Relaxed structures: CaPbF6

In CaPbF6, one Pb atom in 4 was replaced by V or In. All runs used one cell of 32 atoms, in which the atoms and the lattice relaxed.

CaPbF6 (Fm-3m), relaxed in r2SCAN+rVV10 (our DFT code):
{"group": "Fm-3m", "cell": {"a": 8.595}, "sites": [["Ca", "4a", 0, 0, 0], ["F", "24e", 0, 0, 0.2599], ["Pb", "4b", 0, 0, 0.5]]}

V substituting for Pb in CaPbF6 (Fm-3m), 1 in 4, spin-polarized, relaxed in r2SCAN (our DFT code):
{"group": "Pm-3m", "cell": {"a": 8.534}, "sites": [["Ca", "1a", 0, 0, 0], ["Ca", "3c", 0, 0.5, 0.5], ["F", "6e", 0, 0, 0.2593], ["F", "6f", 0.2813, 0.5, 0.5], ["F", "12h", 0, 0.2412, 0.5], ["Pb", "3d", 0, 0, 0.5], ["V", "1b", 0.5, 0.5, 0.5]]}

V substituting for Pb in CaPbF6 (Fm-3m), 1 in 4, spin-polarized, relaxed in PBEsol (VASP):
{"group": "Pm-3m", "cell": {"a": 8.542}, "sites": [["Ca", "1a", 0, 0, 0], ["Ca", "3c", 0, 0.5, 0.5], ["F", "6e", 0, 0, 0.2582], ["F", "6f", 0.2824, 0.5, 0.5], ["F", "12h", 0, 0.2427, 0.5], ["Pb", "3d", 0, 0, 0.5], ["V", "1b", 0.5, 0.5, 0.5]]}

V substituting for Pb in CaPbF6 (Fm-3m), 1 in 4, spin-polarized, relaxed in r2SCAN+rVV10 (our DFT code):
{"group": "Pm-3m", "cell": {"a": 8.507}, "sites": [["Ca", "1a", 0, 0, 0], ["Ca", "3c", 0, 0.5, 0.5], ["F", "6e", 0, 0, 0.259], ["F", "6f", 0.2808, 0.5, 0.5], ["F", "12h", 0, 0.2415, 0.5], ["Pb", "3d", 0, 0, 0.5], ["V", "1b", 0.5, 0.5, 0.5]]}

In substituting for Pb in CaPbF6 (Fm-3m), 1 in 4, spin-polarized, relaxed in r2SCAN (our DFT code):
{"group": "Pm-3m", "cell": {"a": 8.625}, "sites": [["Ca", "1a", 0, 0, 0], ["Ca", "3c", 0, 0.5, 0.5], ["F", "6e", 0, 0, 0.2603], ["F", "6f", 0.2598, 0.5, 0.5], ["F", "12h", 0, 0.2396, 0.5], ["In", "1b", 0.5, 0.5, 0.5], ["Pb", "3d", 0, 0, 0.5]]}

In substituting for Pb in CaPbF6 (Fm-3m), 1 in 4, spin-polarized, relaxed in PBEsol (VASP):
{"group": "Pm-3m", "cell": {"a": 8.626}, "sites": [["Ca", "1a", 0, 0, 0], ["Ca", "3c", 0, 0.5, 0.5], ["F", "6e", 0, 0, 0.2594], ["F", "6f", 0.259, 0.5, 0.5], ["F", "12h", 0, 0.2405, 0.5], ["In", "1b", 0.5, 0.5, 0.5], ["Pb", "3d", 0, 0, 0.5]]}

In substituting for Pb in CaPbF6 (Fm-3m), 1 in 4, spin-polarized, relaxed in r2SCAN+rVV10 (our DFT code):
{"group": "Pm-3m", "cell": {"a": 8.599}, "sites": [["Ca", "1a", 0, 0, 0], ["Ca", "3c", 0, 0.5, 0.5], ["F", "6e", 0, 0, 0.26], ["F", "6f", 0.2596, 0.5, 0.5], ["F", "12h", 0, 0.2399, 0.5], ["In", "1b", 0.5, 0.5, 0.5], ["Pb", "3d", 0, 0, 0.5]]}
